Relaxed structures: HfPd2

The outermost plane of Pd on both faces of a (110) film of HfPd2 was replaced by Mg, Zn or Au. The film has 12 atoms in its cell. They relaxed, at the in-plane lattice that an earlier step gave it.

A (110) film of HfPd2, about 10 Å thick, relaxed in PBE (VASP):
12
Lattice="4.851 0 0 -2.4255 4.38 0 0 0 20.2725" pbc="T T F"
Hf 2.426 0 6.597
Pd 0 1.395 6.574
Pd 2.426 2.985 6.574
Hf 0 0 8.935
Pd 2.426 1.399 8.905
Pd 0 2.981 8.905
Hf 2.426 0 11.338
Pd 0 1.399 11.367
Pd 2.426 2.981 11.367
Hf 0 0 13.675
Pd 2.426 1.395 13.699
Pd 0 2.985 13.699

A (110) film of HfPd2, about 10 Å thick, with Mg for the outermost Pd, relaxed in PBE (VASP):
12
Lattice="4.851 0 0 -2.4255 4.38 0 0 0 20.1418" pbc="T T F"
Mg 0 1.476 5.815
Mg 2.426 2.904 5.815
Hf 2.426 0 6.707
Pd 2.426 1.487 8.797
Pd 0 2.893 8.797
Hf 0 0 8.919
Hf 2.426 0 11.222
Pd 0 1.487 11.345
Pd 2.426 2.893 11.345
Hf 0 0 13.435
Mg 2.426 1.476 14.326
Mg 0 2.904 14.326

A (110) film of HfPd2, about 10 Å thick, with Zn for the outermost Pd, relaxed in PBE (VASP):
12
Lattice="4.851 0 0 -2.4255 4.38 0 0 0 20.1418" pbc="T T F"
Zn 0 1.546 6.299
Zn 2.426 2.834 6.299
Hf 2.426 0 6.574
Pd 2.426 1.445 8.806
Pd 0 2.935 8.806
Hf 0 0 8.93
Hf 2.426 0 11.212
Pd 0 1.445 11.335
Pd 2.426 2.935 11.335
Hf 0 0 13.568
Zn 2.426 1.546 13.843
Zn 0 2.834 13.843

A (110) film of HfPd2, about 10 Å thick, with Au for the outermost Pd, relaxed in PBE (VASP):
12
Lattice="4.851 0 0 -2.4255 4.38 0 0 0 20.1418" pbc="T T F"
Au 0 1.45 6.372
Au 2.426 2.93 6.372
Hf 2.426 0 6.478
Hf 0 0 8.886
Pd 2.426 1.392 8.864
Pd 0 2.988 8.864
Hf 2.426 0 11.256
Pd 0 1.392 11.278
Pd 2.426 2.988 11.278
Hf 0 0 13.663
Au 2.426 1.45 13.77
Au 0 2.93 13.77
